Relaxed structures: Ca2BiTaO6

In Ca2BiTaO6, every Bi atom was replaced by Al or Sb. Each began in the structure of Ca2BiTaO6, and the atoms and the lattice relaxed within its symmetry.

Ca2SbTaO6 (I4/m), unstable to distortion according to a learned potential, relaxed in LDA (VASP):
{"group": "I4/m", "cell": {"a": 5.647, "c": 8.248}, "sites": [["Ca", "4d", 0, 0.5, 0.25], ["O", "4e", 0, 0, 0.2626], ["O", "8h", 0.1461, 0.6809, 0.5], ["Sb", "2a", 0, 0, 0], ["Ta", "2b", 0, 0, 0.5]]}
